Relaxed structures: Cs2AgAuCl6

In Cs2AgAuCl6, one Cl atom in 24 (next to 1 Ag) was replaced by F, Te or I. All runs used one cell of 40 atoms, in which the atoms and the lattice relaxed.

Cs2AgAuCl6 (I4/mmm), relaxed in r2SCAN:
{"group": "I4/mmm", "cell": {"a": 7.321, "c": 11.176}, "sites": [["Ag", "2a", 0, 0, 0], ["Au", "2b", 0, 0, 0.5], ["Cl", "4e", 0, 0, 0.2145], ["Cl", "8h", 0.2257, 0.2257, 0.5], ["Cs", "4d", 0, 0.5, 0.25]]}

Cs2AgAuCl6 (I4/mmm), relaxed in PBEsol:
{"group": "I4/mmm", "cell": {"a": 7.237, "c": 10.983}, "sites": [["Ag", "2a", 0, 0, 0], ["Au", "2b", 0, 0, 0.5], ["Cl", "4e", 0, 0, 0.2148], ["Cl", "8h", 0.2273, 0.2273, 0.5], ["Cs", "4d", 0, 0.5, 0.25]]}

Cs2AgAuCl6 (I4/mmm), relaxed in r2SCAN+D3(BJ):
{"group": "I4/mmm", "cell": {"a": 7.252, "c": 11.043}, "sites": [["Ag", "2a", 0, 0, 0], ["Au", "2b", 0, 0, 0.5], ["Cl", "4e", 0, 0, 0.2172], ["Cl", "8h", 0.2277, 0.2277, 0.5], ["Cs", "4d", 0, 0.5, 0.25]]}

F substituting for Cl (next to 1 Ag) in Cs2AgAuCl6 (I4/mmm), 1 in 24, relaxed in r2SCAN:
40
Lattice="7.3016 -7.3032 0.0002 -7.311 -7.3127 0.0398 0.0257 -7.2772 -11.0569" pbc="T T T"
Cl -2.001 -16.612 -11.006
Cl 2.065 -16.544 -11.035
Cl 2.005 -12.605 -11.047
Cl 5.313 -12.611 -11.044
Cl -1.932 -12.547 -11.035
Au 3.658 -10.952 -11.036
Au -3.573 -10.882 -11.024
Cl 1.998 -9.297 -11.045
Ag -7.179 -14.489 -10.868
Cl -1.914 -9.225 -10.941
F 0.324 -6.983 -8.835
Cl -0.012 -14.623 -8.653
Cs 0.023 -18.449 -8.307
Cs -3.836 -14.59 -8.306
Cs 3.614 -14.601 -8.287
Cs 0.009 -11.001 -8.286
Cl -3.66 -10.969 -7.892
Cl 3.639 -10.97 -7.913
Cl -1.644 -8.953 -5.671
Cl 1.649 -8.957 -5.608
Au 0.003 -7.304 -5.618
Cl -1.649 -5.66 -5.61
Cl -1.658 -16.269 -5.468
Cl 1.642 -16.271 -5.474
Au -0.009 -14.62 -5.477
Cl -1.66 -12.97 -5.475
Cl 1.644 -12.967 -5.479
Ag -3.653 -10.962 -5.5
Ag 3.661 -10.95 -5.523
Cl 1.651 -5.656 -5.541
Cl -3.639 -10.949 -3.108
Cl 3.668 -10.943 -3.131
Cs -0.001 -10.961 -2.74
Cs -3.653 -7.309 -2.74
Cs 3.663 -7.303 -2.748
Cs 0.005 -3.643 -2.746
Cl -0.022 -7.332 -2.395
Cl -0.004 -14.616 -2.203
Cl 2.05 -12.56 -0.059
Ag -0.033 -7.341 0.007

F substituting for Cl (next to 1 Ag) in Cs2AgAuCl6 (I4/mmm), 1 in 24, relaxed in r2SCAN+D3(BJ):
40
Lattice="7.2368 -7.2369 -0.0003 -7.2406 -7.2406 0.023 0.0163 -7.221 -10.9219" pbc="T T T"
Cl -1.968 -16.446 -10.885
Cl 2.011 -16.4 -10.904
Cl -1.921 -12.469 -10.904
Cl 5.276 -12.517 -10.913
Au 3.62 -10.858 -10.902
Au -3.564 -10.807 -10.893
Cl 1.961 -9.203 -10.911
Cl -1.905 -9.148 -10.84
Ag -7.156 -14.398 -10.724
F 0.228 -7.012 -8.66
Cl -0.011 -14.491 -8.526
Cs 0.018 -18.247 -8.216
Cs -3.768 -14.461 -8.216
Cs 3.622 -14.466 -8.201
Cs 0.013 -10.858 -8.202
Cl -3.622 -10.864 -7.837
Cl 3.615 -10.864 -7.849
Cl -1.643 -8.885 -5.6
Cl 1.649 -8.889 -5.551
Au 0.005 -7.238 -5.571
Cl -1.647 -5.594 -5.55
Ag 3.627 -10.852 -5.457
Cl 1.652 -5.59 -5.498
Cl -1.652 -16.131 -5.425
Cl 1.647 -16.133 -5.424
Au -0.003 -14.482 -5.423
Cl -1.654 -12.832 -5.424
Cl 1.649 -12.83 -5.422
Ag -3.617 -10.859 -5.445
Cl -3.607 -10.85 -3.052
Cl 3.631 -10.848 -3.065
Cs 0 -10.858 -2.719
Cs -3.618 -7.241 -2.718
Cs 3.628 -7.239 -2.723
Cs 0.003 -3.615 -2.723
Cl -0.014 -7.256 -2.408
Cl 0 -14.479 -2.208
Cl 2.002 -12.477 -0.042
Ag -0.023 -7.265 -0.004
Cl 1.951 -5.29 0.005

Te substituting for Cl (next to 1 Ag) in Cs2AgAuCl6 (I4/mmm), 1 in 24, spin-polarized, relaxed in r2SCAN:
{"group": "I4mm", "cell": {"a": 10.415, "c": 22.553}, "sites": [["Ag", "2a", 0, 0, 0.0139], ["Ag", "2a", 0, 0, 0.502], ["Ag", "4b", 0, 0.5, 0.2487], ["Au", "2a", 0, 0, 0.2524], ["Au", "2a", 0, 0, 0.7487], ["Au", "4b", 0, 0.5, 0.4982], ["Cl", "2a", 0, 0, 0.1194], ["Cl", "2a", 0, 0, 0.3946], ["Cl", "2a", 0, 0, 0.6088], ["Cl", "4b", 0, 0.5, 0.1424], ["Cl", "4b", 0, 0.5, 0.3549], ["Cl", "8d", 0, 0.2248, 0.2523], ["Cl", "8d", 0, 0.225, 0.7494], ["Cl", "8d", 0, 0.2727, 0.9929], ["Cl", "8d", 0, 0.2744, 0.5001], ["Cs", "8c", 0.236, 0.236, 0.3748], ["Cs", "8c", 0.2487, 0.2487, 0.6236], ["Te", "2a", 0, 0, 0.8997]]}

Te substituting for Cl (next to 1 Ag) in Cs2AgAuCl6 (I4/mmm), 1 in 24, spin-polarized, relaxed in PBEsol:
{"group": "I4mm", "cell": {"a": 10.252, "c": 22.123}, "sites": [["Ag", "2a", 0, 0, 0.0128], ["Ag", "2a", 0, 0, 0.5029], ["Ag", "4b", 0, 0.5, 0.2487], ["Au", "2a", 0, 0, 0.2528], ["Au", "2a", 0, 0, 0.7506], ["Au", "4b", 0, 0.5, 0.4979], ["Cl", "2a", 0, 0, 0.1194], ["Cl", "2a", 0, 0, 0.3951], ["Cl", "2a", 0, 0, 0.6103], ["Cl", "4b", 0, 0.5, 0.1419], ["Cl", "4b", 0, 0.5, 0.3553], ["Cl", "8d", 0, 0.2274, 0.2527], ["Cl", "8d", 0, 0.2278, 0.7505], ["Cl", "8d", 0, 0.2686, 0.9901], ["Cl", "8d", 0, 0.2723, 0.5005], ["Cs", "8c", 0.2369, 0.2369, 0.375], ["Cs", "8c", 0.2485, 0.2485, 0.6242], ["Te", "2a", 0, 0, 0.8967]]}

Te substituting for Cl (next to 1 Ag) in Cs2AgAuCl6 (I4/mmm), 1 in 24, spin-polarized, relaxed in r2SCAN+D3(BJ):
{"group": "I4mm", "cell": {"a": 10.314, "c": 22.267}, "sites": [["Ag", "2a", 0, 0, 0.0132], ["Ag", "2a", 0, 0, 0.5022], ["Ag", "4b", 0, 0.5, 0.2488], ["Au", "2a", 0, 0, 0.2525], ["Au", "2a", 0, 0, 0.7488], ["Au", "4b", 0, 0.5, 0.4985], ["Cl", "2a", 0, 0, 0.1199], ["Cl", "2a", 0, 0, 0.3932], ["Cl", "2a", 0, 0, 0.6105], ["Cl", "4b", 0, 0.5, 0.1411], ["Cl", "4b", 0, 0.5, 0.3565], ["Cl", "8d", 0, 0.2271, 0.2521], ["Cl", "8d", 0, 0.2274, 0.7496], ["Cl", "8d", 0, 0.2707, 0.9929], ["Cl", "8d", 0, 0.2721, 0.5003], ["Cs", "8c", 0.2364, 0.2364, 0.3747], ["Cs", "8c", 0.2491, 0.2491, 0.6236], ["Te", "2a", 0, 0, 0.8974]]}

I substituting for Cl (next to 1 Ag) in Cs2AgAuCl6 (I4/mmm), 1 in 24, relaxed in r2SCAN:
{"group": "I4mm", "cell": {"a": 10.403, "c": 22.64}, "sites": [["Ag", "2a", 0, 0, 0.0078], ["Ag", "2a", 0, 0, 0.5003], ["Ag", "4b", 0, 0.5, 0.2499], ["Au", "2a", 0, 0, 0.2509], ["Au", "2a", 0, 0, 0.7448], ["Au", "4b", 0, 0.5, 0.0016], ["Cl", "2a", 0, 0, 0.1136], ["Cl", "2a", 0, 0, 0.3943], ["Cl", "2a", 0, 0, 0.606], ["Cl", "4b", 0, 0.5, 0.1439], ["Cl", "4b", 0, 0.5, 0.3559], ["Cl", "8d", 0, 0.2248, 0.2511], ["Cl", "8d", 0, 0.2251, 0.7451], ["Cl", "8d", 0, 0.2753, 0.5012], ["Cl", "8d", 0, 0.2756, 0.0007], ["Cs", "8c", 0.2404, 0.2404, 0.3742], ["Cs", "8c", 0.2499, 0.2499, 0.6248], ["I", "2a", 0, 0, 0.891]]}

I substituting for Cl (next to 1 Ag) in Cs2AgAuCl6 (I4/mmm), 1 in 24, relaxed in PBEsol:
{"group": "I4mm", "cell": {"a": 10.278, "c": 22.226}, "sites": [["Ag", "2a", 0, 0, 0.0082], ["Ag", "2a", 0, 0, 0.5004], ["Ag", "4b", 0, 0.5, 0.2499], ["Au", "2a", 0, 0, 0.2514], ["Au", "2a", 0, 0, 0.7451], ["Au", "4b", 0, 0.5, 0.0012], ["Cl", "2a", 0, 0, 0.1144], ["Cl", "2a", 0, 0, 0.3942], ["Cl", "2a", 0, 0, 0.6064], ["Cl", "4b", 0, 0.5, 0.1437], ["Cl", "4b", 0, 0.5, 0.3561], ["Cl", "8d", 0, 0.2266, 0.2517], ["Cl", "8d", 0, 0.227, 0.7451], ["Cl", "8d", 0, 0.2736, 0.5011], ["Cl", "8d", 0, 0.2737, 0.9996], ["Cs", "8c", 0.2405, 0.2405, 0.3745], ["Cs", "8c", 0.2499, 0.2499, 0.6249], ["I", "2a", 0, 0, 0.8905]]}

I substituting for Cl (next to 1 Ag) in Cs2AgAuCl6 (I4/mmm), 1 in 24, relaxed in r2SCAN+D3(BJ):
{"group": "I4mm", "cell": {"a": 10.306, "c": 22.368}, "sites": [["Ag", "2a", 0, 0, 0.0079], ["Ag", "2a", 0, 0, 0.5003], ["Ag", "4b", 0, 0.5, 0.25], ["Au", "2a", 0, 0, 0.251], ["Au", "2a", 0, 0, 0.7448], ["Au", "4b", 0, 0.5, 0.0016], ["Cl", "2a", 0, 0, 0.1149], ["Cl", "2a", 0, 0, 0.3929], ["Cl", "2a", 0, 0, 0.6073], ["Cl", "4b", 0, 0.5, 0.1426], ["Cl", "4b", 0, 0.5, 0.3574], ["Cl", "8d", 0, 0.2269, 0.251], ["Cl", "8d", 0, 0.2273, 0.7453], ["Cl", "8d", 0, 0.2732, 0.5012], ["Cl", "8d", 0, 0.2735, 0.0006], ["Cs", "8c", 0.2405, 0.2405, 0.3743], ["Cs", "8c", 0.25, 0.25, 0.1247], ["I", "2a", 0, 0, 0.8898]]}
